Monoclinic TiNb2N3 from first principles

TiNb2N3 was derived from TiNb2N3 (C2/m; itself made from NbN by substitution) by rearranging the Ti and Nb atoms into a pattern of space group C2/c.

How was it computed?
The DFT code relaxed the cell in PBE, with the DFT code's soft PAW datasets, plane waves to 420 eV, Gaussian smearing of 0.1 eV. A copy was also relaxed with the machine-learned potential PET-MAD-S 1.6 and r2SCAN.

Computing times, on virtual CPUs of a shared Intel Xeon (Granite Rapids) server
Method | k-points | One run
PBE | 7×7×6 | 99 s on 1 CPU
r2SCAN | 7×7×6 | 84 s on 1 CPU
PET-MAD-S 1.6 | n/a | under 1 s on 1 CPU
One run is the wall time to compute the 12-atom cell from scratch, at fixed geometry with those k-points, plus any analysis of its bands, orbitals and charges, which differs between methods.

A machine-learned potential finds that this structure, once disturbed, distorts and gains at least 12 meV per atom. The density of states is a broadened average over interpolated bands, and can be 20% or more from the value at the Fermi level itself. The k-mesh alone can make changes of about 3% in the density of states, so its trend here is hardly resolved.

Where are the atoms?
data_TiNb2N3
_symmetry_space_group_name_H-M 'C2/c'
_symmetry_Int_Tables_number 15
_cell_length_a 5.389
_cell_length_b 9.208
_cell_length_c 5.323
_cell_angle_alpha 90
_cell_angle_beta 108.93
_cell_angle_gamma 90
loop_
_atom_site_label
_atom_site_fract_x
_atom_site_fract_y
_atom_site_fract_z
N1 0.25 0.25 0
N2 0.2702 0.0816 0.5105
Ti1 0 0.583 0.25
Nb1 0 0.2389 0.25
Nb2 0 0.078 0.75

What does the calculation predict?
Formation energy (eV/atom): PBE gives −1.225, PET-MAD-S 1.6 gives −1.435, r2SCAN gives −1.411
Volume per atom (Å³): PBE gives 10.41, PET-MAD-S 1.6 gives 10.35, r2SCAN gives 10.35
Density of states within 0.4 eV of E_F (states/eV per atom): PBE gives 0.44, r2SCAN gives 0.37

It has no band gap in PBE, and the states at the Fermi level are mainly Nb d and Ti d.

What is known of its stability?
At 0 K, PBE finds almost no stiffness against one strain. In PBE another ordering, of space group C2/m, lies 5 meV/atom lower.